Relaxed structures: GeO2

Films of GeO2 with (001) faces were cut to different thicknesses. Each has the bulk's composition, and bare surfaces. The in-plane lattice was held at the bulk's, and all atoms relaxed.

The (001) surface of GeO2 (P42/mnm), 4.4 Å film, relaxed in PBE (ABINIT):
9
Lattice="4.47 0 0 0 4.47 0 0 0 15.9054" pbc="T T F"
O 1.23 1.23 6.32
O 3.24 3.24 6.32
Ge 0 0 6.602
O 3.533 0.937 7.953
Ge 2.235 2.235 7.953
O 0.937 3.533 7.953
Ge 0 0 9.304
O 1.23 1.23 9.585
O 3.24 3.24 9.585

The (001) surface of GeO2 (P42/mnm), 5.8 Å film, relaxed in PBE (ABINIT):
12
Lattice="4.47 0 0 0 4.47 0 0 0 17.3581" pbc="T T F"
O 1.117 1.117 5.521
O 3.352 3.352 5.521
Ge 0 0 6.405
Ge 2.235 2.235 6.405
O 3.352 1.117 7.287
O 1.117 3.352 7.287
O 1.117 1.117 10.071
O 3.352 3.352 10.071
Ge 0 0 10.953
Ge 2.235 2.235 10.953
O 3.352 1.117 11.837
O 1.117 3.352 11.837

The (001) surface of GeO2 (P42/mnm), 7.3 Å film, relaxed in PBE (ABINIT):
15
Lattice="4.47 0 0 0 4.47 0 0 0 18.8108" pbc="T T F"
O 1.248 1.248 6.332
O 3.222 3.222 6.332
Ge 0 0 6.672
Ge 2.235 2.235 7.84
O 3.571 0.899 7.983
O 0.899 3.571 7.983
Ge 0 0 9.405
O 1.364 1.364 9.405
O 3.106 3.106 9.405
O 3.571 0.899 10.828
O 0.899 3.571 10.828
Ge 2.235 2.235 10.971
Ge 0 0 12.139
O 1.248 1.248 12.479
O 3.222 3.222 12.479
